Relaxed structures: Ga4AlSb5

Films of Ga4AlSb5 with (100) faces were cut to different thicknesses. Each has the bulk's composition, and bare surfaces. Indices refer to the conventional cell of the ordered crystal (Imm2). On the cubic axes of the simpler crystal in which Al and Ga aren't told apart, (100) is of the type {110}. The in-plane lattice was held at the bulk's, and all atoms relaxed.

The (100) surface of Ga4AlSb5 (Imm2), 4.3 Å film, relaxed in r2SCAN (VASP):
20
Lattice="6.1364 0 0 0 21.7257 0 0 0 15.1694" pbc="T T F"
Sb 4.353 0 6.219
Sb 4.365 4.344 6.219
Sb 4.371 8.678 6.212
Sb 4.371 13.048 6.212
Sb 4.365 17.381 6.219
Ga 3.305 2.176 7.295
Ga 3.3 6.514 7.284
Al 3.316 10.863 7.296
Ga 3.3 15.212 7.284
Ga 3.305 19.549 7.295
Al 0.248 0 7.874
Ga 0.232 4.349 7.885
Ga 0.237 8.687 7.875
Ga 0.237 13.039 7.875
Ga 0.232 17.377 7.885
Sb 1.303 2.185 8.957
Sb 1.297 6.518 8.951
Sb 1.285 10.863 8.95
Sb 1.297 15.207 8.951
Sb 1.303 19.541 8.957

The (100) surface of Ga4AlSb5 (Imm2), 4.3 Å film, relaxed in PBEsol (VASP):
20
Lattice="6.1138 0 0 0 21.657 0 0 0 15.1694" pbc="T T F"
Sb 4.318 0 6.202
Sb 4.347 4.327 6.215
Sb 4.347 8.651 6.207
Sb 4.347 13.005 6.207
Sb 4.347 17.33 6.215
Ga 3.3 2.167 7.311
Ga 3.297 6.49 7.295
Al 3.311 10.828 7.326
Ga 3.297 15.167 7.295
Ga 3.3 19.49 7.311
Al 0.254 0 7.843
Ga 0.241 4.339 7.875
Ga 0.243 8.662 7.858
Ga 0.243 12.995 7.858
Ga 0.241 17.318 7.875
Sb 1.29 2.177 8.962
Sb 1.29 6.502 8.954
Sb 1.262 10.828 8.967
Sb 1.29 15.155 8.954
Sb 1.29 19.48 8.962

The (100) surface of Ga4AlSb5 (Imm2), 4.3 Å film, relaxed in LDA (CP2K):
20
Lattice="6.0555 0 0 0 21.4512 0 0 0 15.1694" pbc="T T F"
Sb 4.29 0 6.227
Sb 4.304 4.289 6.231
Sb 4.308 8.57 6.23
Sb 4.308 12.881 6.23
Sb 4.304 17.162 6.231
Ga 3.267 2.148 7.305
Ga 3.26 6.429 7.295
Al 3.279 10.726 7.317
Ga 3.26 15.022 7.295
Ga 3.267 19.303 7.305
Al 0.251 0 7.853
Ga 0.232 4.297 7.874
Ga 0.24 8.577 7.864
Ga 0.24 12.874 7.864
Ga 0.232 17.154 7.874
Sb 1.28 2.156 8.94
Sb 1.276 6.436 8.939
Sb 1.262 10.726 8.942
Sb 1.276 15.015 8.939
Sb 1.28 19.296 8.94

The (100) surface of Ga4AlSb5 (Imm2), 6.5 Å film, relaxed in r2SCAN (VASP):
30
Lattice="6.1364 0 0 0 21.7257 0 0 0 17.3382" pbc="T T F"
Sb 4.607 0 6.237
Sb 4.638 4.344 6.24
Sb 4.656 8.677 6.236
Sb 4.656 13.049 6.236
Sb 4.638 17.382 6.24
Ga 3.294 2.181 6.933
Ga 3.299 6.517 6.915
Al 3.319 10.863 6.928
Ga 3.299 15.209 6.915
Ga 3.294 19.545 6.933
Al 5.818 0 8.669
Sb 1.284 2.181 8.669
Ga 5.839 4.358 8.669
Sb 1.304 6.524 8.669
Ga 5.842 8.69 8.669
Sb 1.3 10.863 8.669
Ga 5.842 13.036 8.669
Sb 1.304 15.202 8.669
Ga 5.839 17.368 8.669
Sb 1.284 19.545 8.669
Ga 3.294 2.181 10.405
Ga 3.299 6.517 10.423
Al 3.319 10.863 10.41
Ga 3.299 15.209 10.423
Ga 3.294 19.545 10.405
Sb 4.607 0 11.101
Sb 4.638 4.344 11.099
Sb 4.656 8.677 11.102
Sb 4.656 13.049 11.102
Sb 4.638 17.382 11.099

The (100) surface of Ga4AlSb5 (Imm2), 6.5 Å film, relaxed in PBEsol (VASP):
30
Lattice="6.1138 0 0 0 21.657 0 0 0 17.3382" pbc="T T F"
Sb 4.602 0 6.24
Sb 4.626 4.331 6.237
Sb 4.65 8.641 6.238
Sb 4.65 13.016 6.238
Sb 4.626 17.326 6.237
Ga 3.291 6.492 6.944
Ga 3.291 15.165 6.944
Ga 3.297 2.174 6.964
Al 3.326 10.828 6.961
Ga 3.297 19.483 6.964
Al 5.779 0 8.669
Sb 1.271 2.175 8.669
Ga 5.789 4.339 8.669
Sb 1.279 6.504 8.669
Ga 5.795 8.667 8.669
Sb 1.28 10.828 8.669
Ga 5.795 12.99 8.669
Sb 1.279 15.153 8.669
Ga 5.789 17.318 8.669
Sb 1.271 19.482 8.669
Ga 3.297 2.174 10.374
Ga 3.291 6.492 10.394
Al 3.326 10.828 10.377
Ga 3.291 15.165 10.394
Ga 3.297 19.483 10.374
Sb 4.602 0 11.098
Sb 4.626 4.331 11.101
Sb 4.65 8.641 11.1
Sb 4.65 13.016 11.1
Sb 4.626 17.326 11.101

The (100) surface of Ga4AlSb5 (Imm2), 6.5 Å film, relaxed in LDA (CP2K):
30
Lattice="6.0555 0 0 0 21.4512 0 0 0 17.3382" pbc="T T F"
Sb 4.559 0 6.275
Sb 4.579 4.292 6.259
Sb 4.605 8.561 6.267
Sb 4.605 12.89 6.267
Sb 4.579 17.159 6.259
Ga 3.251 6.431 6.948
Ga 3.251 15.02 6.948
Ga 3.256 2.156 6.965
Al 3.286 10.726 6.95
Ga 3.256 19.295 6.965
Al 5.739 0 8.669
Sb 1.262 2.155 8.669
Ga 5.736 4.297 8.669
Sb 1.271 6.439 8.669
Ga 5.76 8.589 8.669
Sb 1.291 10.726 8.669
Ga 5.76 12.862 8.669
Sb 1.271 15.013 8.669
Ga 5.736 17.154 8.669
Sb 1.262 19.296 8.669
Ga 3.256 2.156 10.373
Ga 3.251 6.431 10.391
Al 3.286 10.726 10.388
Ga 3.251 15.02 10.391
Ga 3.256 19.295 10.373
Sb 4.559 0 11.063
Sb 4.579 4.292 11.079
Sb 4.605 8.561 11.071
Sb 4.605 12.89 11.071
Sb 4.579 17.159 11.079

The (100) surface of Ga4AlSb5 (Imm2), 8.7 Å film, relaxed in r2SCAN (VASP):
40
Lattice="6.1364 0 0 0 21.7257 0 0 0 19.507" pbc="T T F"
Sb 4.607 0 6.182
Sb 4.642 4.349 6.207
Sb 4.652 8.677 6.206
Sb 4.652 13.049 6.206
Sb 4.642 17.376 6.207
Ga 3.369 2.181 7.014
Ga 3.365 6.517 7.013
Al 3.386 10.863 7.025
Ga 3.365 15.208 7.013
Ga 3.369 19.544 7.014
Al 5.941 0 8.516
Ga 5.967 4.351 8.539
Ga 5.959 8.685 8.546
Ga 5.959 13.041 8.546
Ga 5.967 17.375 8.539
Sb 1.372 2.176 8.726
Sb 1.377 6.521 8.738
Sb 1.367 10.863 8.737
Sb 1.377 15.205 8.738
Sb 1.372 19.55 8.726
Sb 4.436 0 10.771
Sb 4.446 4.342 10.769
Sb 4.44 8.687 10.781
Sb 4.44 13.038 10.781
Sb 4.446 17.383 10.769
Ga 2.89 2.178 10.961
Ga 2.899 6.512 10.968
Al 2.872 10.863 10.991
Ga 2.899 15.213 10.968
Ga 2.89 19.548 10.961
Al 0.318 0 12.482
Ga 0.297 4.345 12.494
Ga 0.3 8.682 12.493
Ga 0.3 13.044 12.493
Ga 0.297 17.38 12.494
Sb 1.584 2.186 13.301
Sb 1.574 6.513 13.3
Sb 1.539 10.863 13.325
Sb 1.574 15.212 13.3
Sb 1.584 19.54 13.301

The (100) surface of Ga4AlSb5 (Imm2), 8.7 Å film, relaxed in PBEsol (VASP):
40
Lattice="6.1138 0 0 0 21.657 0 0 0 19.507" pbc="T T F"
Sb 4.587 0 6.173
Sb 4.627 4.335 6.211
Sb 4.641 8.648 6.21
Sb 4.641 13.009 6.21
Sb 4.627 17.322 6.211
Ga 3.37 2.173 7.045
Ga 3.367 6.497 7.046
Ga 3.367 15.16 7.046
Ga 3.37 19.484 7.045
Al 3.395 10.828 7.078
Al 5.905 0 8.507
Ga 5.938 4.341 8.539
Ga 5.925 8.657 8.549
Ga 5.925 12.999 8.549
Ga 5.938 17.316 8.539
Sb 1.359 2.17 8.735
Sb 1.359 19.487 8.735
Sb 1.367 6.503 8.75
Sb 1.348 10.828 8.757
Sb 1.367 15.154 8.75
Sb 4.405 0 10.75
Sb 4.424 4.326 10.757
Sb 4.416 8.658 10.772
Sb 4.416 12.999 10.772
Sb 4.424 17.331 10.757
Ga 2.868 2.171 10.958
Ga 2.881 6.487 10.968
Al 2.848 10.828 11
Ga 2.881 15.17 10.968
Ga 2.868 19.486 10.958
Al 0.338 0 12.429
Ga 0.31 4.332 12.461
Ga 0.314 8.656 12.462
Ga 0.314 13.001 12.462
Ga 0.31 17.325 12.461
Sb 1.584 2.181 13.297
Sb 1.57 6.493 13.296
Sb 1.53 10.828 13.334
Sb 1.57 15.164 13.296
Sb 1.584 19.476 13.297

The (100) surface of Ga4AlSb5 (Imm2), 8.7 Å film, relaxed in LDA (CP2K):
40
Lattice="6.0555 0 0 0 21.4512 0 0 0 19.507" pbc="T T F"
Sb 4.551 0 6.225
Sb 4.585 4.294 6.248
Sb 4.596 8.567 6.249
Sb 4.596 12.885 6.249
Sb 4.585 17.157 6.248
Ga 3.327 2.153 7.056
Ga 3.323 6.434 7.053
Al 3.344 10.726 7.063
Ga 3.323 15.018 7.053
Ga 3.327 19.298 7.056
Al 5.858 0 8.53
Ga 5.884 4.299 8.557
Ga 5.876 8.577 8.564
Ga 5.876 12.874 8.564
Ga 5.884 17.152 8.557
Sb 1.349 2.148 8.74
Sb 1.349 19.303 8.74
Sb 1.356 6.44 8.752
Sb 1.349 10.726 8.755
Sb 1.356 15.011 8.752
Sb 4.377 0 10.752
Sb 4.383 4.285 10.755
Sb 4.377 8.577 10.767
Sb 4.377 12.874 10.767
Sb 4.383 17.166 10.755
Ga 2.849 2.148 10.943
Ga 2.849 19.303 10.943
Ga 2.857 6.426 10.95
Al 2.831 10.726 10.977
Ga 2.857 15.025 10.95
Al 0.316 0 12.444
Ga 0.295 4.292 12.454
Ga 0.3 8.572 12.451
Ga 0.3 12.879 12.451
Ga 0.295 17.159 12.454
Sb 1.568 2.159 13.258
Sb 1.557 6.431 13.259
Sb 1.523 10.726 13.282
Sb 1.557 15.02 13.259
Sb 1.568 19.292 13.258
